Relaxed structures: LuVO4

In LuVO4, one V atom in 8 was replaced by Sr, La or Er. All runs used one cell of 48 atoms, in which the atoms and the lattice relaxed.

Sr substituting for V in LuVO4 (I41/a), 1 in 8, spin-polarized, relaxed in PBEsol:
{"group": "I-4", "cell": {"a": 7.132, "c": 21.988}, "sites": [["Lu", "4e", 0, 0, 0.2535], ["Lu", "4f", 0, 0.5, 0], ["Lu", "8g", 0.2374, 0.7494, 0.1221], ["O", "8g", 0.0338, 0.2093, 0.6646], ["O", "8g", 0.0419, 0.6951, 0.9191], ["O", "8g", 0.0466, 0.7027, 0.418], ["O", "8g", 0.0469, 0.7979, 0.541], ["O", "8g", 0.0481, 0.7979, 0.0405], ["O", "8g", 0.0579, 0.3001, 0.2909], ["O", "8g", 0.0666, 0.2312, 0.8011], ["O", "8g", 0.0768, 0.2137, 0.1643], ["Sr", "2d", 0, 0.5, 0.75], ["V", "2a", 0, 0, 0], ["V", "2b", 0, 0, 0.5], ["V", "2c", 0, 0.5, 0.25], ["V", "8g", 0.2318, 0.2501, 0.6204]]}

Sr substituting for V in LuVO4 (I41/a), 1 in 8, spin-polarized, relaxed in r2SCAN:
{"group": "I-4", "cell": {"a": 7.163, "c": 22.098}, "sites": [["Lu", "4e", 0, 0, 0.2547], ["Lu", "4f", 0, 0.5, 0.5004], ["Lu", "8g", 0.2367, 0.7478, 0.1217], ["O", "8g", 0.0345, 0.2099, 0.6644], ["O", "8g", 0.0419, 0.6947, 0.9185], ["O", "8g", 0.047, 0.7988, 0.5408], ["O", "8g", 0.0471, 0.7024, 0.4179], ["O", "8g", 0.0477, 0.7986, 0.0402], ["O", "8g", 0.057, 0.3012, 0.2909], ["O", "8g", 0.0722, 0.2305, 0.8001], ["O", "8g", 0.0792, 0.2102, 0.1638], ["Sr", "2d", 0, 0.5, 0.75], ["V", "2a", 0, 0, 0], ["V", "2b", 0, 0, 0.5], ["V", "2c", 0, 0.5, 0.25], ["V", "8g", 0.2324, 0.25, 0.6203]]}

Er substituting for V in LuVO4 (I41/a), 1 in 8, spin-polarized, relaxed in PBEsol:
{"group": "I-4", "cell": {"a": 7.088, "c": 21.793}, "sites": [["Er", "2d", 0, 0.5, 0.75], ["Lu", "4e", 0, 0, 0.2503], ["Lu", "4f", 0, 0.5, 0.5001], ["Lu", "8g", 0.2425, 0.7489, 0.1241], ["O", "8g", 0.041, 0.2135, 0.6676], ["O", "8g", 0.0441, 0.697, 0.9175], ["O", "8g", 0.0488, 0.702, 0.4166], ["O", "8g", 0.0493, 0.2975, 0.2914], ["O", "8g", 0.0504, 0.7969, 0.0407], ["O", "8g", 0.0506, 0.7975, 0.5412], ["O", "8g", 0.0578, 0.2041, 0.1648], ["O", "8g", 0.0662, 0.2588, 0.7957], ["V", "2a", 0, 0, 0], ["V", "2b", 0, 0, 0.5], ["V", "2c", 0, 0.5, 0.25], ["V", "8g", 0.243, 0.2522, 0.6235]]}

Er substituting for V in LuVO4 (I41/a), 1 in 8, spin-polarized, relaxed in r2SCAN:
{"group": "I-4", "cell": {"a": 7.116, "c": 21.906}, "sites": [["Er", "2d", 0, 0.5, 0.75], ["Lu", "4e", 0, 0, 0.2509], ["Lu", "4f", 0, 0.5, 0.5002], ["Lu", "8g", 0.2414, 0.7492, 0.1241], ["O", "8g", 0.041, 0.2144, 0.667], ["O", "8g", 0.0444, 0.6968, 0.9173], ["O", "8g", 0.0486, 0.7019, 0.4164], ["O", "8g", 0.049, 0.2986, 0.2912], ["O", "8g", 0.0498, 0.7977, 0.0405], ["O", "8g", 0.0503, 0.7983, 0.541], ["O", "8g", 0.061, 0.2032, 0.1643], ["O", "8g", 0.0694, 0.2575, 0.7949], ["V", "2a", 0, 0, 0], ["V", "2b", 0, 0, 0.5], ["V", "2c", 0, 0.5, 0.25], ["V", "8g", 0.2421, 0.2517, 0.6231]]}
